Relaxed structures: HfZrSi2

Shear strain was applied to HfZrSi2 between [001] and [010]. The strain is the decrease of the right angle between them, in hundredths of a radian. Indices refer to the conventional cell of the ordered crystal (Pmc21). Only the atoms relaxed in the strained cells.

HfZrSi2 (Pmc21), +1.2% shear strain between [001] and [010], relaxed in PBE (VASP):
{"group": "Pm", "cell": {"a": 5.285, "b": 3.797, "c": 6.957, "beta": 90.69}, "sites": [["Hf", "1a", 0.1233, 0, 0.324], ["Hf", "1a", 0.875, 0, 0.8242], ["Si", "1a", 0.3879, 0, 0.9571], ["Si", "1a", 0.6113, 0, 0.4571], ["Si", "1b", 0.1107, 0.5, 0.0429], ["Si", "1b", 0.89, 0.5, 0.543], ["Zr", "1b", 0.3767, 0.5, 0.6759], ["Zr", "1b", 0.6251, 0.5, 0.1757]]}

HfZrSi2 (Pmc21), +2.4% shear strain between [001] and [010], relaxed in PBE (VASP):
{"group": "Pm", "cell": {"a": 5.285, "b": 3.797, "c": 6.957, "beta": 91.38}, "sites": [["Hf", "1a", 0.1224, 0, 0.3239], ["Hf", "1a", 0.8742, 0, 0.8244], ["Si", "1a", 0.3875, 0, 0.957], ["Si", "1a", 0.6109, 0, 0.4571], ["Si", "1b", 0.1111, 0.5, 0.043], ["Si", "1b", 0.8904, 0.5, 0.5431], ["Zr", "1b", 0.3776, 0.5, 0.6759], ["Zr", "1b", 0.626, 0.5, 0.1756]]}

HfZrSi2 (Pmc21), +3.6% shear strain between [001] and [010], relaxed in PBE (VASP):
{"group": "Pm", "cell": {"a": 5.285, "b": 3.797, "c": 6.958, "beta": 92.06}, "sites": [["Hf", "1a", 0.1216, 0, 0.3239], ["Hf", "1a", 0.8733, 0, 0.8247], ["Si", "1a", 0.3871, 0, 0.9568], ["Si", "1a", 0.6106, 0, 0.4569], ["Si", "1b", 0.1115, 0.5, 0.0432], ["Si", "1b", 0.8907, 0.5, 0.5432], ["Zr", "1b", 0.3784, 0.5, 0.6759], ["Zr", "1b", 0.6269, 0.5, 0.1754]]}
